Crystal record: SmCoCu4Sn (Pnma)

The starting structure is that of GdCu5Sn (Pnma), with Gd replaced by Sm, and the Cu on one of its sites replaced by Co.

VASP relaxed the atoms and the lattice in PBE, with PBE PAW potentials (Co, Cu, Sn_d, Sm_3), a 520 eV cutoff, Gaussian smearing of 0.1 eV and 3×6×3 k-points along the computed cell's own vectors. The spins are collinear and spin–orbit coupling is left out, so no moment has an orbital part. An atom's moment is the part within a sphere round it, so the atoms' moments needn't add up to the cell's. In a test, such moments on V to Ni lay typically 0.2 to 0.4 μB from measured ordered moments. In a test, a search of spin orders like the one below ended with antiparallel spins for three in four known antiferromagnets, and with parallel ones for seven in eight ferromagnets.

Computing times, on virtual CPUs of a shared server
Method | k-points | Work | Runs | Total CPU time
PBE (VASP) | 3×6×3 | 1 cell of 28 atoms, relaxed | 6 | 10 h
A total includes any relaxation, mostly from another method's geometry, and further runs for band edges, spin states, other properties or references, whose cells and meshes can differ.

The 4f electrons of Sm are frozen in the core, as in Sm³⁺, so no computed moment includes theirs. By Hund's rules the free ion has 0.71 μB, from spin and orbit together, and a crystal's field can lower that. The PBE formation energy is against the pure elements, each relaxed by the same method, and has no fitted corrections. In a test on known compounds, such values lay typically 0.05 eV per atom from measured enthalpies, and over 0.18 in one case of ten. It doesn't show whether the crystal is stable against other compounds.

The crystal is orthorhombic (Pnma). Its 28-atom cell in JSON:
{"lattice_angstrom": [[8.3951, 0.0, 0.0], [0.0, 4.9499, 0.0], [0.0, 0.0, 10.5575]], "species": ["Co", "Co", "Co", "Co", "Cu", "Cu", "Cu", "Cu", "Cu", "Cu", "Cu", "Cu", "Cu", "Cu", "Cu", "Cu", "Cu", "Cu", "Cu", "Cu", "Sn", "Sn", "Sn", "Sn", "Sm", "Sm", "Sm", "Sm"], "fractional": [[0.0437, 0.25, 0.1019], [0.9563, 0.75, 0.8981], [0.4563, 0.75, 0.6019], [0.5437, 0.25, 0.3981], [0.312, 0.25, 0.2398], [0.688, 0.75, 0.7602], [0.188, 0.75, 0.7398], [0.812, 0.25, 0.2602], [0.0687, 0.9997, 0.3094], [0.9313, 0.0003, 0.6906], [0.4313, 0.0003, 0.8094], [0.9313, 0.4997, 0.6906], [0.5687, 0.9997, 0.1906], [0.0687, 0.5003, 0.3094], [0.5687, 0.5003, 0.1906], [0.4313, 0.4997, 0.8094], [0.4226, 0.25, 0.0158], [0.5774, 0.75, 0.9842], [0.0774, 0.75, 0.5158], [0.9226, 0.25, 0.4842], [0.1355, 0.25, 0.8701], [0.8645, 0.75, 0.1299], [0.3645, 0.75, 0.3701], [0.6355, 0.25, 0.6299], [0.2574, 0.25, 0.5664], [0.7426, 0.75, 0.4336], [0.2426, 0.75, 0.0664], [0.7574, 0.25, 0.9336]]}

Spin moments in μB, without the 4f electrons of Sm, in the same order of atoms:
PBE: 0.76 0.76 −0.76 −0.76 −0.01 −0.01 0.01 0.01 0.01 0.01 −0.01 0.01 −0.01 0.01 −0.01 −0.01 0.00 0.00 0.00 0.00 0.00 0.00 0.00 0.00 0.04 0.04 −0.04 −0.04

Property | Method and value
Net spin moment of the 28-atom cell, without the 4f electrons of Sm | PBE gives 0.00 μB
Formation energy | PBE gives −0.193 eV/atom
Volume | PBE gives 15.67 Å³ per atom

In PBE the state given has antiparallel spins that cancel, and no gap or one of under 0.1 eV. Its spins started with sizes of 2.5 μB on Co. The crystal was first relaxed from a start with parallel spins, and two other patterns of signs were then tried at that geometry. The lower lay 6 meV per atom of Co below the first state, so it was relaxed in its turn and is the one given. The first had parallel spins, with a net moment of 1.66 μB for this cell. So small a difference leaves the true order open. The relaxation kept the symmetry of the atoms and their starting spins. Any distortions of under 0.02 Å were then averaged out.